ErGd2Rh13C2 (P6/mmm)

The starting structure is that of Er3Ni13B2 (Cmmm), with the Er on one of its sites replaced by Gd, Ni replaced by Rh, and B replaced by C.

VASP relaxed the atoms and the lattice in PBE+U, with PBE PAW potentials (C, Rh_pv, Gd, Er_3), a 520 eV cutoff, Gaussian smearing of 0.1 eV, U = 6 eV on Gd f and 6×6×2 k-points along the computed cell's own vectors. The spins are collinear and spin–orbit coupling is left out, so no moment has an orbital part. An atom's moment is the part within a sphere round it, so the atoms' moments needn't add up to the cell's. In a test, a search of spin orders like the one below ended with antiparallel spins for three in four known antiferromagnets, and with parallel ones for seven in eight ferromagnets.

Computing times, on virtual CPUs of a shared server
Method | k-points | Work | Runs | Total CPU time
PBE+U (VASP) | 6×6×2 | 1 cell of 18 atoms, relaxed | 4 | 4 h
A total includes any relaxation, mostly from another method's geometry, and further runs for band edges, spin states, other properties or references, whose cells and meshes can differ.

The 4f electrons of Er are frozen in the core, as in Er³⁺, so no computed moment includes theirs. By Hund's rules the free ion has 9 μB, from spin and orbit together, and a crystal's field can lower that. The PBE+U formation energy is against the pure elements, each relaxed by the same method, and has no fitted corrections. In a test on known compounds, such values lay typically 0.05 eV per atom from measured enthalpies, and over 0.18 in one case of ten. It doesn't show whether the crystal is stable against other compounds.

Net spin moment of the 18-atom cell, without the 4f electrons of Er: PBE+U gives 14.56 μB
Formation energy: PBE+U gives −0.270 eV/atom
Volume: PBE+U gives 15.83 Å³ per atom

In PBE+U the state given has parallel spins, and no gap or one of under 0.1 eV. Its spins started with sizes of 7 μB on Gd. The crystal was first relaxed from a start with parallel spins, and one other pattern of signs was then tried at that geometry. The first state is the one given. The other had antiparallel spins that cancel, and lay within 1 meV per atom of Gd of it, above or below. So small a difference leaves the true order open. The relaxation kept the symmetry of the atoms and their starting spins. Any distortions of under 0.02 Å were then averaged out. The crystal started in the space group Cmmm and ended in P6/mmm.

The crystal is hexagonal, P6/mmm (No. 191), with a = 5.315 Å, c = 11.643 Å. These and the sites are of the conventional cell, and the computed one has 18 atoms.

Element | Site | Position | Spin moment in PBE+U, without the 4f electrons of Er (μB)
C | 2c | 1/3, 2/3, 0 | 0.00
Rh | 3g | 0, 1/2, 1/2 | −0.02
Rh | 4h | 1/3, 2/3, 0.3153 | 0.05
Rh | 6i | 0, 1/2, 0.1220 | 0.00
Gd | 2e | 0, 0, 0.3266 | 6.90
Er | 1a | 0, 0, 0 | 0.01